Relaxed structures: La3YBiSb3

In La3YBiSb3, every Y atom was replaced by Sc, Tb or Lu. Each began in the structure of La3YBiSb3, and the atoms and the lattice relaxed within its symmetry.

La3YBiSb3 (Amm2), relaxed in GAM (VASP):
{"group": "Amm2", "cell": {"a": 4.66, "b": 13.182, "c": 9.316}, "sites": [["Bi", "2b", 0.5, 0, 0.2585], ["La", "2a", 0, 0, 0.9952], ["La", "4e", 0.5, 0.2477, 0.7496], ["Sb", "2b", 0.5, 0, 0.7412], ["Sb", "4d", 0, 0.2455, 0.4999], ["Y", "2a", 0, 0, 0.506]]}

La3ScBiSb3 (Amm2), relaxed in PBEsol (VASP):
{"group": "Amm2", "cell": {"a": 4.486, "b": 12.665, "c": 8.93}, "sites": [["Bi", "2b", 0.5, 0, 0.2691], ["La", "2a", 0, 0, 0.9965], ["La", "4e", 0.5, 0.2483, 0.7493], ["Sb", "2b", 0.5, 0, 0.732], ["Sb", "4d", 0, 0.2407, 0.4997], ["Sc", "2a", 0, 0, 0.5044]]}

La3ScBiSb3 (Amm2), relaxed in GAM (VASP):
{"group": "Amm2", "cell": {"a": 4.615, "b": 13.055, "c": 9.203}, "sites": [["Bi", "2b", 0.5, 0, 0.269], ["La", "2a", 0, 0, 0.9952], ["La", "4e", 0.5, 0.2474, 0.7488], ["Sb", "2b", 0.5, 0, 0.7321], ["Sb", "4d", 0, 0.2411, 0.4994], ["Sc", "2a", 0, 0, 0.5072]]}

La3LuBiSb3 (Amm2), relaxed in PBEsol (VASP):
{"group": "Amm2", "cell": {"a": 4.512, "b": 12.745, "c": 8.996}, "sites": [["Bi", "2b", 0.5, 0, 0.2623], ["La", "2a", 0, 0, 0.9967], ["La", "4e", 0.5, 0.2484, 0.7496], ["Lu", "2a", 0, 0, 0.5041], ["Sb", "2b", 0.5, 0, 0.7377], ["Sb", "4d", 0, 0.2437, 0.4999]]}

La3LuBiSb3 (Amm2), relaxed in GAM (VASP):
{"group": "Amm2", "cell": {"a": 4.654, "b": 13.154, "c": 9.287}, "sites": [["Bi", "2b", 0.5, 0, 0.2604], ["La", "2a", 0, 0, 0.9955], ["La", "4e", 0.5, 0.2478, 0.7492], ["Lu", "2a", 0, 0, 0.5069], ["Sb", "2b", 0.5, 0, 0.7394], ["Sb", "4d", 0, 0.2446, 0.4997]]}

La3ScBiSb3 (Amm2), held on the lattice of La3YBiSb3, relaxed in r2SCAN (VASP):
{"group": "Amm2", "cell": {"a": 4.598, "b": 13.001, "c": 9.19}, "sites": [["Bi", "2b", 0.5, 0, 0.2682], ["La", "2a", 0, 0, 0.9972], ["La", "4e", 0.5, 0.2484, 0.7492], ["Sb", "2b", 0.5, 0, 0.733], ["Sb", "4d", 0, 0.2415, 0.4997], ["Sc", "2a", 0, 0, 0.5039]]}

La3ScBiSb3 (Amm2), held on the lattice of La3YBiSb3, relaxed in PBEsol (VASP):
{"group": "Amm2", "cell": {"a": 4.526, "b": 12.795, "c": 9.04}, "sites": [["Bi", "2b", 0.5, 0, 0.2688], ["La", "2a", 0, 0, 0.9965], ["La", "4e", 0.5, 0.2483, 0.7492], ["Sb", "2b", 0.5, 0, 0.7324], ["Sb", "4d", 0, 0.241, 0.4996], ["Sc", "2a", 0, 0, 0.5045]]}

La3ScBiSb3 (Amm2), held on the lattice of La3YBiSb3, relaxed in GAM (VASP):
{"group": "Amm2", "cell": {"a": 4.66, "b": 13.182, "c": 9.315}, "sites": [["Bi", "2b", 0.5, 0, 0.2688], ["La", "2a", 0, 0, 0.9952], ["La", "4e", 0.5, 0.2474, 0.7487], ["Sb", "2b", 0.5, 0, 0.7323], ["Sb", "4d", 0, 0.2414, 0.4994], ["Sc", "2a", 0, 0, 0.5074]]}
